Trigonal NaLiGeF6 from first principles

This crystal was built from CsLiGeF6 (P312) by replacing Cs by Na.

How was it computed?
r2SCAN: meta-GGA DFT (our DFT code), gave the structure
HSE06: hybrid DFT (our DFT code), at the r2SCAN geometry
PBEsol: plane-wave DFT (our DFT code), relaxed for itself

Computing times, on virtual CPUs of a shared AMD EPYC server
Method | k-points | One run
r2SCAN (our DFT code) | 6×6×4 | 23 s on 1 CPU
PBEsol (our DFT code) | 6×6×4 | 26 s on 1 CPU
r2SCAN+D3(BJ)-ATM (our DFT code) | 6×6×4 | 55 s on 1 CPU
RS-DDH (VASP) | 3×3×2 | not given
HSE06 (our DFT code) | 3×3×2 | 24 s on 1 CPU
HSE06+BSE (VASP) | 5×5×3 | not given
One run is the wall time to compute the 9-atom cell from scratch, at fixed geometry with those k-points, plus any analysis of its bands, orbitals and charges, which differs between methods. One run of RS-DDH (VASP) leaves out the run for its permittivity. The time of a method with +BSE in its name includes its semilocal bands and screening, but not the run whose gap it borrows.

The cell's proportions changed by 27% as it relaxed.

Where are the atoms?
The crystal is trigonal (P312). Its primitive cell in fractional coordinates:
a, b, c = 5.032, 5.032, 4.852 Å; α, β, γ = 90°, 90°, 120°
Li 0.3333 0.6667 0.5
F 0.3789 0.0303 0.7103
F 0.9697 0.3486 0.7103
F 0.6514 0.6211 0.7103
F 0.9697 0.6211 0.2897
F 0.6514 0.0303 0.2897
F 0.3789 0.3486 0.2897
Ge 0.6667 0.3333 0.5
Na 0 0 0

Na has 6 F at 2.31 Å; Li has 6 F at 2.01 Å; Ge has 6 F at 1.80 Å.

What is known of its stability?
At 0 K, r2SCAN finds no imaginary vibration at the zone centre.

What does the calculation predict?
Property | r2SCAN | HSE06 | PBEsol
Band gap (eV) | 7.37 | 8.89 | 6.21
Formation energy (eV/atom) | −2.951 | n/a | −2.743
Volume per atom (Å³) | 11.82 | n/a | 12.20
Mean static permittivity | 4.7 | n/a | 5.2
Bulk modulus (GPa) | n/a | n/a | 34
Harmonic-mean electron mass (m_e) | 0.695 | n/a | 0.716

In r2SCAN the gap is indirect; the valence edge is mainly F p; the conduction edge is mainly Na s, Ge s and F s. The hybrid RS-DDH in the program VASP disagrees on the band gap, giving 12.59 eV. Excitons were added by the Bethe-Salpeter equation (HSE06+BSE, in VASP), on PBEsol bands moved rigidly to the gap of HSE06. In tests, such excitons' binding energies lay up to 35% above those of published calculations. The ions are held still. In a polar crystal their screening weakens the real binding, at times severalfold if it is well under 1 eV. The equation's k-mesh and limited bands can put its refractive index 5% off, or 10% near the absorption edge. HSE06's gap is often 1 to 3 eV too narrow in a wide-gap crystal, and about 1 eV in a thin film, which puts the excitons too low by as much, and an index up to 15% too high. In HSE06+BSE, the lowest direct exciton's binding energy is 3.21 eV, the lowest bright exciton's energy is 6.37 eV and the mean refractive index at 589 nm is 1.45. The binding energy counts from the smallest direct gap, and that exciton is dark or weak.